Relaxed structures: W2GeSi

Films of W2GeSi with (11-20) faces were cut to different thicknesses. Each has the bulk's composition, and bare surfaces. The in-plane lattice was held at the bulk's, and all atoms relaxed.

The (11-20) surface of W2GeSi (P-6m2), 4.7 Å film, relaxed in PBEsol:
12
Lattice="7.0955 0 0 0 5.4357 0 0 0 16.1384" pbc="T T F"
Ge 0 3.971 6.115
Si 3.548 5.081 6.241
W 2.185 2.995 6.852
W 4.911 2.995 6.852
Si 3.548 1.174 8.069
Ge 0 1.907 8.069
W 1.459 5.16 8.069
W 5.636 5.16 8.069
W 2.185 2.995 9.286
W 4.911 2.995 9.286
Si 3.548 5.081 9.898
Ge 0 3.971 10.023

The (11-20) surface of W2GeSi (P-6m2), 6.3 Å film, relaxed in PBEsol:
16
Lattice="7.0955 0 0 0 5.4357 0 0 0 17.7076" pbc="T T F"
Ge 0 4.124 6.199
Si 3.548 5.151 6.69
Ge 0 1.737 7.043
W 2.192 2.923 7.193
W 4.903 2.923 7.193
W 1.428 5.411 8.101
W 5.667 5.411 8.101
Si 3.548 1.311 8.611
Si 3.548 4.029 9.097
W 1.428 2.693 9.607
W 5.667 2.693 9.607
W 2.192 0.205 10.514
W 4.903 0.205 10.514
Ge 0 4.455 10.665
Si 3.548 2.434 11.018
Ge 0 1.406 11.508

The (11-20) surface of W2GeSi (P-6m2), 7.8 Å film, relaxed in PBEsol:
20
Lattice="7.0955 0 0 0 5.4357 0 0 0 19.2768" pbc="T T F"
Ge 0 4.123 6.216
Si 3.548 5.126 6.404
W 2.206 3.057 6.976
W 4.89 3.057 6.976
Ge 0 1.888 7.689
W 1.556 5.338 8.086
W 5.539 5.338 8.086
Si 3.548 1.344 8.192
W 1.922 2.609 9.638
W 5.174 2.609 9.638
Ge 0 4.188 9.638
Si 3.548 4.528 9.638
Si 3.548 1.344 11.085
W 1.556 5.338 11.191
W 5.539 5.338 11.191
Ge 0 1.888 11.588
W 2.206 3.057 12.3
W 4.89 3.057 12.3
Si 3.548 5.126 12.873
Ge 0 4.123 13.061

The (11-20) surface of W2GeSi (P-6m2), 9.4 Å film, relaxed in PBEsol:
24
Lattice="7.0955 0 0 0 5.4357 0 0 0 20.846" pbc="T T F"
Ge 0 4.115 6.189
Si 3.548 5.192 6.482
W 2.206 3.152 7.135
W 4.889 3.152 7.135
Ge 0 1.939 7.54
W 1.463 5.405 8.139
W 5.632 5.405 8.139
Si 3.548 1.349 8.274
Si 3.548 4.437 9.3
W 1.946 2.565 9.746
W 5.149 2.565 9.746
Ge 0 4.208 9.86
Ge 0 1.491 10.986
W 1.946 5.283 11.1
W 5.149 5.283 11.1
Si 3.548 1.719 11.546
Si 3.548 4.067 12.572
W 1.463 2.687 12.707
W 5.632 2.687 12.707
Ge 0 4.657 13.306
W 2.206 0.434 13.711
W 4.889 0.434 13.711
Si 3.548 2.474 14.364
Ge 0 1.398 14.657
